Relaxed structures: BaMgHfTiO6

In BaMgHfTiO6, every Ba atom was replaced by Sr or Pb. Each began in the structure of BaMgHfTiO6, and the atoms and the lattice relaxed within its symmetry.

BaMgHfTiO6 (F-43m), unstable to distortion according to a learned potential, relaxed in PBEsol (GPAW):
{"group": "F-43m", "cell": {"a": 8.014}, "sites": [["Ba", "4b", 0, 0, 0.5], ["Hf", "4d", 0.25, 0.25, 0.75], ["Mg", "4a", 0, 0, 0], ["O", "24g", 0.0068, 0.25, 0.25], ["Ti", "4c", 0.25, 0.25, 0.25]]}

SrMgHfTiO6 (F-43m), unstable to distortion according to a learned potential, relaxed in PBEsol (GPAW):
{"group": "F-43m", "cell": {"a": 7.939}, "sites": [["Hf", "4a", 0, 0, 0], ["Mg", "4d", 0.25, 0.25, 0.75], ["O", "24f", 0, 0, 0.2569], ["Sr", "4c", 0.25, 0.25, 0.25], ["Ti", "4b", 0, 0, 0.5]]}

SrMgHfTiO6 (F-43m), held on the lattice of BaMgHfTiO6, relaxed in PBEsol (GPAW):
{"group": "F-43m", "cell": {"a": 8.014}, "sites": [["Hf", "4a", 0, 0, 0], ["Mg", "4d", 0.25, 0.25, 0.75], ["O", "24f", 0, 0, 0.2567], ["Sr", "4c", 0.25, 0.25, 0.25], ["Ti", "4b", 0, 0, 0.5]]}
